Relaxed structures: SnSi3

In SnSi3, one Si atom in 21 (next to 4 Si) was replaced by Al or P. All runs used one cell of 28 atoms, in which the atoms and the lattice relaxed.

Al substituting for Si (next to 4 Si) in SnSi3 (R3m), 1 in 21, relaxed in PBE (VASP):
{"group": "R3", "cell": {"a": 10.761, "c": 20.204}, "sites": [["Al", "3a", 0, 0, 0.2514], ["Si", "3a", 0, 0, 0.1308], ["Si", "3a", 0, 0, 0.6181], ["Si", "9b", 0.0439, 0.8077, 0.9178], ["Si", "9b", 0.0489, 0.8106, 0.8009], ["Si", "9b", 0.0498, 0.8044, 0.2854], ["Si", "9b", 0.14, 0.4285, 0.6181], ["Si", "9b", 0.1439, 0.4291, 0.1323], ["Si", "9b", 0.1444, 0.4306, 0.2495], ["Sn", "3a", 0, 0, 0.7488], ["Sn", "9b", 0.049, 0.8076, 0.415], ["Sn", "9b", 0.1428, 0.4287, 0.7478]]}

P substituting for Si (next to 4 Si) in SnSi3 (R3m), 1 in 21, spin-polarized, relaxed in PBE (VASP):
{"group": "R3", "cell": {"a": 10.798, "c": 19.923}, "sites": [["P", "3a", 0, 0, 0.2506], ["Si", "3a", 0, 0, 0.1344], ["Si", "3a", 0, 0, 0.6184], ["Si", "9b", 0.0464, 0.8088, 0.798], ["Si", "9b", 0.0473, 0.8098, 0.9161], ["Si", "9b", 0.0482, 0.8078, 0.2842], ["Si", "9b", 0.1418, 0.429, 0.2501], ["Si", "9b", 0.1425, 0.4288, 0.1321], ["Si", "9b", 0.1439, 0.4297, 0.6187], ["Sn", "3a", 0, 0, 0.7493], ["Sn", "9b", 0.0468, 0.8103, 0.4159], ["Sn", "9b", 0.143, 0.4284, 0.7507]]}
